Relaxed structures: Ti

Films of Ti with (001) faces were cut to different thicknesses. Each has the bulk's composition, and bare surfaces. The in-plane lattice was held at the bulk's, and all atoms relaxed.

The (001) surface of Ti (Fm-3m), 6.2 Å film, relaxed in PBE (VASP):
3
Lattice="2.9024 0 0 0 2.9024 0 0 0 17.1123" pbc="T T F"
Ti 1.451 1.451 6.653
Ti 0 0 8.556
Ti 1.451 1.451 10.459

The (001) surface of Ti (Fm-3m), 8.2 Å film, relaxed in PBE (VASP):
4
Lattice="2.9024 0 0 0 2.9024 0 0 0 19.1685" pbc="T T F"
Ti 1.451 1.451 6.479
Ti 0 0 8.322
Ti 1.451 1.451 10.846
Ti 0 0 12.69

The (001) surface of Ti (Fm-3m), 10.3 Å film, relaxed in PBE (VASP):
5
Lattice="2.9024 0 0 0 2.9024 0 0 0 21.2247" pbc="T T F"
Ti 1.451 1.451 6.622
Ti 0 0 8.492
Ti 1.451 1.451 10.612
Ti 0 0 12.732
Ti 1.451 1.451 14.603

The (001) surface of Ti (Fm-3m), 12.3 Å film, relaxed in PBE (VASP):
6
Lattice="2.9024 0 0 0 2.9024 0 0 0 23.2809" pbc="T T F"
Ti 1.451 1.451 6.613
Ti 0 0 8.495
Ti 1.451 1.451 10.608
Ti 0 0 12.673
Ti 1.451 1.451 14.786
Ti 0 0 16.668
